Relaxed structures: Mg2IrCu3

One point defect at a time was put into Mg2IrCu3: Ir-on-Mg antisite; Cu vacancy. The perfect cell has 24 atoms. Its lattice was held, and the atoms relaxed.

A neutral Ir-on-Mg antisite in Mg2IrCu3 (R-3m), 24-atom cell, relaxed in r2SCAN (VASP):
{"group": "R3m", "cell": {"a": 9.64, "c": 12.943}, "sites": [["Cu", "9b", 0.0831, 0.1662, 0.1602], ["Cu", "9b", 0.1672, 0.0836, 0.8272], ["Cu", "18c", 0.0857, 0.4179, 0.1729], ["Ir", "3a", 0, 0, 0.3864], ["Ir", "3a", 0, 0, 0.9934], ["Ir", "9b", 0.0191, 0.5095, 0.0029], ["Mg", "3a", 0, 0, 0.619], ["Mg", "9b", 0.0032, 0.5016, 0.3702], ["Mg", "9b", 0.1701, 0.3402, 0.9609]]}

A neutral Ir-on-Mg antisite in Mg2IrCu3 (R-3m), 24-atom cell, relaxed in PBEsol (VASP):
{"group": "R3m", "cell": {"a": 9.638, "c": 12.852}, "sites": [["Cu", "9b", 0.0828, 0.1656, 0.1617], ["Cu", "9b", 0.1672, 0.0836, 0.8275], ["Cu", "18c", 0.0863, 0.4183, 0.1722], ["Ir", "3a", 0, 0, 0.3818], ["Ir", "3a", 0, 0, 0.9941], ["Ir", "9b", 0.0185, 0.5092, 0.0027], ["Mg", "3a", 0, 0, 0.6195], ["Mg", "9b", 0.0029, 0.5014, 0.3708], ["Mg", "9b", 0.1694, 0.3388, 0.9611]]}

A neutral Cu vacancy in Mg2IrCu3 (R-3m), 24-atom cell, relaxed in r2SCAN (VASP):
{"group": "C2/m", "cell": {"a": 10.268, "b": 9.64, "c": 7.042, "beta": 94.96}, "sites": [["Cu", "2b", 0, 0.5, 0], ["Cu", "4f", 0.25, 0.25, 0.5], ["Cu", "8j", 0.1215, 0.1235, 0.2414], ["Cu", "8j", 0.1251, 0.374, 0.2506], ["Ir", "4h", 0, 0.248, 0.5], ["Ir", "4i", 0.2499, 0.5, 0.9994], ["Mg", "4i", 0.1231, 0, 0.6248], ["Mg", "4i", 0.1231, 0.5, 0.6274], ["Mg", "8j", 0.1291, 0.2491, 0.8706]]}

A neutral Cu vacancy in Mg2IrCu3 (R-3m), 24-atom cell, relaxed in PBEsol (VASP):
{"group": "C2/m", "cell": {"a": 10.216, "b": 9.638, "c": 7.023, "beta": 94.59}, "sites": [["Cu", "2b", 0, 0.5, 0], ["Cu", "4f", 0.25, 0.25, 0.5], ["Cu", "8j", 0.1213, 0.1235, 0.2415], ["Cu", "8j", 0.1251, 0.374, 0.2506], ["Ir", "4h", 0, 0.2481, 0.5], ["Ir", "4i", 0.25, 0.5, 0.9994], ["Mg", "4i", 0.1231, 0, 0.625], ["Mg", "4i", 0.1233, 0.5, 0.6275], ["Mg", "8j", 0.1288, 0.249, 0.8709]]}
